Relaxed structures: YScCSe

In YScCSe, one C atom in 8 (next to 6 Sc) was replaced by Si, Ge or As. All runs used one cell of 32 atoms, in which the atoms and the lattice relaxed.

YScCSe (P-3m1), relaxed in r2SCAN (VASP):
{"group": "P-3m1", "cell": {"a": 3.644, "c": 12.783}, "sites": [["C", "1a", 0, 0, 0], ["C", "1b", 0, 0, 0.5], ["Sc", "2d", "1/3", "2/3", 0.5932], ["Se", "2d", "1/3", "2/3", 0.2641], ["Y", "2d", "1/3", "2/3", 0.8944]]}

Si substituting for C (next to 6 Sc) in YScCSe (P-3m1), 1 in 8, relaxed in r2SCAN (VASP):
{"group": "P-3m1", "cell": {"a": 7.39, "c": 12.836}, "sites": [["C", "1a", 0, 0, 0], ["C", "3e", 0, 0.5, 0], ["C", "3f", 0, 0.5, 0.5], ["Sc", "2d", "1/3", "2/3", 0.5961], ["Sc", "6i", 0.1782, 0.3563, 0.4021], ["Se", "2d", "1/3", "2/3", 0.2579], ["Se", "6i", 0.1666, 0.3332, 0.7376], ["Si", "1b", 0, 0, 0.5], ["Y", "2d", "1/3", "2/3", 0.895], ["Y", "6i", 0.1658, 0.3315, 0.1043]]}

Si substituting for C (next to 6 Sc) in YScCSe (P-3m1), 1 in 8, relaxed in PBEsol (VASP):
{"group": "P-3m1", "cell": {"a": 7.292, "c": 12.721}, "sites": [["C", "1a", 0, 0, 0], ["C", "3e", 0, 0.5, 0], ["C", "3f", 0, 0.5, 0.5], ["Sc", "2d", "1/3", "2/3", 0.5954], ["Sc", "6i", 0.1786, 0.3572, 0.4013], ["Se", "2d", "1/3", "2/3", 0.2576], ["Se", "6i", 0.1663, 0.3326, 0.7367], ["Si", "1b", 0, 0, 0.5], ["Y", "2d", "1/3", "2/3", 0.8946], ["Y", "6i", 0.1656, 0.3313, 0.1047]]}

Ge substituting for C (next to 6 Sc) in YScCSe (P-3m1), 1 in 8, relaxed in r2SCAN (VASP):
{"group": "P-3m1", "cell": {"a": 7.394, "c": 12.837}, "sites": [["C", "1a", 0, 0, 0], ["C", "3e", 0, 0.5, 0], ["C", "3f", 0, 0.5, 0.5], ["Ge", "1b", 0, 0, 0.5], ["Sc", "2d", "1/3", "2/3", 0.5964], ["Sc", "6i", 0.1785, 0.357, 0.4021], ["Se", "2d", "1/3", "2/3", 0.2577], ["Se", "6i", 0.1667, 0.3334, 0.7377], ["Y", "2d", "1/3", "2/3", 0.8951], ["Y", "6i", 0.1657, 0.3315, 0.1043]]}

Ge substituting for C (next to 6 Sc) in YScCSe (P-3m1), 1 in 8, relaxed in PBEsol (VASP):
{"group": "P-3m1", "cell": {"a": 7.298, "c": 12.722}, "sites": [["C", "1a", 0, 0, 0], ["C", "3e", 0, 0.5, 0], ["C", "3f", 0, 0.5, 0.5], ["Ge", "1b", 0, 0, 0.5], ["Sc", "2d", "1/3", "2/3", 0.5957], ["Sc", "6i", 0.179, 0.3581, 0.4012], ["Se", "2d", "1/3", "2/3", 0.2574], ["Se", "6i", 0.1664, 0.3328, 0.7367], ["Y", "2d", "1/3", "2/3", 0.8946], ["Y", "6i", 0.1656, 0.3312, 0.1046]]}

As substituting for C (next to 6 Sc) in YScCSe (P-3m1), 1 in 8, relaxed in r2SCAN (VASP):
{"group": "P-3m1", "cell": {"a": 7.387, "c": 12.814}, "sites": [["As", "1b", 0, 0, 0.5], ["C", "1a", 0, 0, 0], ["C", "3e", 0, 0.5, 0], ["C", "3f", 0, 0.5, 0.5], ["Sc", "2d", "1/3", "2/3", 0.5976], ["Sc", "6i", 0.1804, 0.3609, 0.4022], ["Se", "2d", "1/3", "2/3", 0.2578], ["Se", "6i", 0.1663, 0.3326, 0.7364], ["Y", "2d", "1/3", "2/3", 0.8948], ["Y", "6i", 0.1657, 0.3314, 0.104]]}

As substituting for C (next to 6 Sc) in YScCSe (P-3m1), 1 in 8, relaxed in PBEsol (VASP):
{"group": "P-3m1", "cell": {"a": 7.298, "c": 12.693}, "sites": [["As", "1b", 0, 0, 0.5], ["C", "1a", 0, 0, 0], ["C", "3e", 0, 0.5, 0], ["C", "3f", 0, 0.5, 0.5], ["Sc", "2d", "1/3", "2/3", 0.5973], ["Sc", "6i", 0.1804, 0.3608, 0.4019], ["Se", "2d", "1/3", "2/3", 0.2574], ["Se", "6i", 0.1661, 0.3321, 0.7359], ["Y", "2d", "1/3", "2/3", 0.8944], ["Y", "6i", 0.1656, 0.3313, 0.1044]]}
